Relaxed structures: Rb3Bi

Films of Rb3Bi with (0001) faces were cut to different thicknesses. Each has the bulk's composition, and bare surfaces. The in-plane lattice was held at the bulk's, and all atoms relaxed.

Rb3Bi (P63/mmc), relaxed in PBE (GPAW):
{"group": "P6_3/mmc", "cell": {"a": 6.537, "c": 11.585}, "sites": [["Bi", "2c", "1/3", "2/3", 0.25], ["Rb", "2b", 0, 0, 0.25], ["Rb", "4f", "1/3", "2/3", 0.5804]]}

The (0001) surface of Rb3Bi (P63/mmc), 5.8 Å film, relaxed in PBE (GPAW):
4
Lattice="6.5366 0 0 -3.2683 5.6609 0 0 0 16.9342" pbc="T T F"
Rb 3.268 1.887 6.486
Rb 0 0 8.467
Bi 0 3.774 8.467
Rb 3.268 1.887 10.448

The (0001) surface of Rb3Bi (P63/mmc), 11.6 Å film, relaxed in PBE (GPAW):
8
Lattice="6.5366 0 0 -3.2683 5.6609 0 0 0 22.7305" pbc="T T F"
Rb 3.268 1.887 6.531
Bi 0 3.774 8.399
Rb 0 0 8.472
Rb 3.268 1.887 10.476
Rb 0 3.774 12.254
Rb 0 0 14.259
Bi 3.268 1.887 14.331
Rb 0 3.774 16.2

The (0001) surface of Rb3Bi (P63/mmc), 17.4 Å film, relaxed in PBE (GPAW):
12
Lattice="6.5366 0 0 -3.2683 5.6609 0 0 0 28.5269" pbc="T T F"
Rb 3.268 1.887 6.517
Bi 0 3.774 8.403
Rb 0 0 8.47
Rb 3.268 1.887 10.451
Rb 0 3.774 12.282
Rb 0 0 14.263
Bi 3.268 1.887 14.263
Rb 0 3.774 16.245
Rb 3.268 1.887 18.076
Rb 0 0 20.057
Bi 0 3.774 20.124
Rb 3.268 1.887 22.01
